Magnetic moments of Tb4NiGa6Ge6 (Im-3m)

The starting structure is that of Tb4FeGa6Ge6 (Im-3m), with Fe replaced by Ni.

VASP relaxed the atoms and the lattice in PBE, with PBE PAW potentials (Ni_pv, Ga_d, Ge_d, Tb_3), a 520 eV cutoff, Gaussian smearing of 0.1 eV and 4×4×4 k-points along the computed cell's own vectors. The spins are collinear and spin–orbit coupling is left out, so no moment has an orbital part. An atom's moment is the part within a sphere round it, so the atoms' moments needn't add up to the cell's.

Computing times, on virtual CPUs of a shared server
Method | k-points | Work | Runs | Total CPU time
PBE (VASP) | 4×4×4 | 1 cell of 17 atoms, relaxed | 3 | 44 min
A total includes any relaxation, mostly from another method's geometry, and further runs for band edges, spin states, other properties or references, whose cells and meshes can differ.

A machine-learned potential finds that the relaxed structure, once disturbed, distorts and gains about 5 meV per atom or more. The 4f electrons of Tb are frozen in the core, as in Tb³⁺, so no computed moment includes theirs. By Hund's rules the free ion has 9 μB, from spin and orbit together, and a crystal's field can lower that. The PBE formation energy is against the pure elements, each relaxed by the same method, and has no fitted corrections. In a test on known compounds, such values lay typically 0.05 eV per atom from measured enthalpies, and over 0.18 in one case of ten. It doesn't show whether the crystal is stable against other compounds.

The crystal is cubic (Im-3m). Its 17-atom cell in JSON:
{"lattice_angstrom": [[-4.3386, 4.3386, 4.3386], [4.3386, -4.3386, 4.3386], [4.3386, 4.3386, -4.3386]], "species": ["Ni", "Ga", "Ga", "Ga", "Ga", "Ga", "Ga", "Ge", "Ge", "Ge", "Ge", "Ge", "Ge", "Tb", "Tb", "Tb", "Tb"], "fractional": [[0.0, 0.0, 0.0], [0.75, 0.5, 0.25], [0.5, 0.75, 0.25], [0.75, 0.25, 0.5], [0.25, 0.75, 0.5], [0.25, 0.5, 0.75], [0.5, 0.25, 0.75], [0.2908, 0.2908, 0.0], [0.0, 0.2908, 0.2908], [0.0, 0.7092, 0.7092], [0.7092, 0.7092, 0.0], [0.2908, 0.0, 0.2908], [0.7092, 0.0, 0.7092], [0.0, 0.0, 0.5], [0.5, 0.5, 0.5], [0.0, 0.5, 0.0], [0.5, 0.0, 0.0]]}

Spin moments in μB, without the 4f electrons of Tb, in the same order of atoms:
PBE: 0.00 0.00 0.00 0.00 0.00 0.00 0.00 0.00 0.00 0.00 0.00 0.00 0.00 0.00 0.00 0.00 0.00

Net spin moment of the 17-atom cell, without the 4f electrons of Tb: PBE gives 0.00 μB
Formation energy: PBE gives −0.470 eV/atom
Volume: PBE gives 19.22 Å³ per atom

In PBE the state given has no atom with a moment of 0.1 μB or more, and no gap or one of under 0.1 eV. Its spins started with sizes of 1.5 μB on Ni. The crystal was relaxed from a start with parallel spins. No antiparallel start was tried, and one might keep its moments. The relaxation kept the symmetry of the atoms and their starting spins. Any distortions of under 0.02 Å were then averaged out.